Relaxed structures: Mg9In2Al

One point defect at a time was put into Mg9In2Al: Mg vacancy (site 1 of 4); Al-on-In antisite; Al interstitial. The perfect cell has 48 atoms. Its lattice was held, and the atoms relaxed.

Mg9In2Al (P4/mmm), relaxed in r2SCAN:
{"group": "P4/mmm", "cell": {"a": 4.423, "c": 13.345}, "sites": [["Al", "1c", 0.5, 0.5, 0], ["In", "2h", 0.5, 0.5, 0.3313], ["Mg", "1a", 0, 0, 0], ["Mg", "2e", 0, 0.5, 0.5], ["Mg", "2g", 0, 0, 0.3308], ["Mg", "4i", 0, 0.5, 0.1606]]}

Mg9In2Al (P4/mmm), relaxed in PBEsol:
{"group": "P4/mmm", "cell": {"a": 4.411, "c": 13.351}, "sites": [["Al", "1c", 0.5, 0.5, 0], ["In", "2h", 0.5, 0.5, 0.3314], ["Mg", "1a", 0, 0, 0], ["Mg", "2e", 0, 0.5, 0.5], ["Mg", "2g", 0, 0, 0.331], ["Mg", "4i", 0, 0.5, 0.161]]}

A neutral Mg vacancy (site 1 of 4) in Mg9In2Al (P4/mmm), 48-atom cell, relaxed in r2SCAN:
{"group": "I4/mmm", "cell": {"a": 8.846, "c": 26.691}, "sites": [["Al", "8h", 0.2427, 0.2427, 0.5], ["In", "16m", 0.2493, 0.2493, 0.165], ["Mg", "2b", 0, 0, 0.5], ["Mg", "4c", 0, 0.5, 0], ["Mg", "4e", 0, 0, 0.1631], ["Mg", "4e", 0, 0, 0.3343], ["Mg", "8g", 0, 0.5, 0.164], ["Mg", "16n", 0, 0.2447, 0.0755], ["Mg", "16n", 0, 0.25, 0.2496], ["Mg", "16n", 0, 0.2503, 0.4193]]}

A neutral Mg vacancy (site 1 of 4) in Mg9In2Al (P4/mmm), 48-atom cell, relaxed in PBEsol:
{"group": "I4/mmm", "cell": {"a": 8.821, "c": 26.702}, "sites": [["Al", "8h", 0.2428, 0.2428, 0.5], ["In", "16m", 0.2491, 0.2491, 0.165], ["Mg", "2b", 0, 0, 0.5], ["Mg", "4c", 0, 0.5, 0], ["Mg", "4e", 0, 0, 0.1631], ["Mg", "4e", 0, 0, 0.3342], ["Mg", "8g", 0, 0.5, 0.164], ["Mg", "16n", 0, 0.244, 0.0753], ["Mg", "16n", 0, 0.25, 0.2497], ["Mg", "16n", 0, 0.2505, 0.4191]]}

A neutral Al-on-In antisite in Mg9In2Al (P4/mmm), 48-atom cell, relaxed in r2SCAN:
{"group": "I4mm", "cell": {"a": 8.846, "c": 26.691}, "sites": [["Al", "2a", 0, 0, 0.2499], ["Al", "2a", 0, 0, 0.4157], ["Al", "2a", 0, 0, 0.7503], ["Al", "4b", 0, 0.5, 0.2504], ["In", "2a", 0, 0, 0.0841], ["In", "2a", 0, 0, 0.5845], ["In", "2a", 0, 0, 0.9156], ["In", "4b", 0, 0.5, 0.0839], ["In", "4b", 0, 0.5, 0.4156], ["Mg", "8c", 0.2466, 0.2466, 0.4153], ["Mg", "8c", 0.2496, 0.2496, 0.2504], ["Mg", "8c", 0.2496, 0.2496, 0.5843], ["Mg", "8d", 0, 0.2468, 0.4988], ["Mg", "8d", 0, 0.247, 0.3314], ["Mg", "8d", 0, 0.2499, 0.6699], ["Mg", "8d", 0, 0.25, 0.1696], ["Mg", "8d", 0, 0.2504, 0.8307], ["Mg", "8d", 0, 0.2505, 0.9996]]}

A neutral Al-on-In antisite in Mg9In2Al (P4/mmm), 48-atom cell, relaxed in PBEsol:
{"group": "I4mm", "cell": {"a": 8.821, "c": 26.702}, "sites": [["Al", "2a", 0, 0, 0.2498], ["Al", "2a", 0, 0, 0.4158], ["Al", "2a", 0, 0, 0.7502], ["Al", "4b", 0, 0.5, 0.2505], ["In", "2a", 0, 0, 0.0841], ["In", "2a", 0, 0, 0.5845], ["In", "2a", 0, 0, 0.9157], ["In", "4b", 0, 0.5, 0.0838], ["In", "4b", 0, 0.5, 0.4157], ["Mg", "8c", 0.2468, 0.2468, 0.4155], ["Mg", "8c", 0.2496, 0.2496, 0.2503], ["Mg", "8c", 0.2496, 0.2496, 0.5842], ["Mg", "8d", 0, 0.247, 0.4989], ["Mg", "8d", 0, 0.2471, 0.3316], ["Mg", "8d", 0, 0.25, 0.6697], ["Mg", "8d", 0, 0.2501, 0.1694], ["Mg", "8d", 0, 0.2504, 0.8308], ["Mg", "8d", 0, 0.2505, 0.9996]]}

A neutral Al interstitial in Mg9In2Al (P4/mmm), 48-atom cell, relaxed in r2SCAN:
{"group": "I4/mmm", "cell": {"a": 8.846, "c": 26.691}, "sites": [["Al", "2a", 0, 0, 0], ["Al", "4c", 0, 0.5, 0], ["Al", "4e", 0, 0, 0.4526], ["In", "4e", 0, 0, 0.1679], ["In", "4e", 0, 0, 0.3367], ["In", "8g", 0, 0.5, 0.1704], ["Mg", "8h", 0.2243, 0.2243, 0.5], ["Mg", "16m", 0.2412, 0.2412, 0.1666], ["Mg", "16n", 0, 0.241, 0.0766], ["Mg", "16n", 0, 0.2482, 0.2523], ["Mg", "16n", 0, 0.2824, 0.412]]}

A neutral Al interstitial in Mg9In2Al (P4/mmm), 48-atom cell, relaxed in PBEsol:
{"group": "I4/mmm", "cell": {"a": 8.821, "c": 26.702}, "sites": [["Al", "2a", 0, 0, 0], ["Al", "4c", 0, 0.5, 0], ["Al", "4e", 0, 0, 0.4527], ["In", "4e", 0, 0, 0.1678], ["In", "4e", 0, 0, 0.3367], ["In", "8g", 0, 0.5, 0.1706], ["Mg", "8h", 0.2257, 0.2257, 0.5], ["Mg", "16m", 0.2419, 0.2419, 0.1667], ["Mg", "16n", 0, 0.241, 0.077], ["Mg", "16n", 0, 0.248, 0.2521], ["Mg", "16n", 0, 0.2828, 0.412]]}
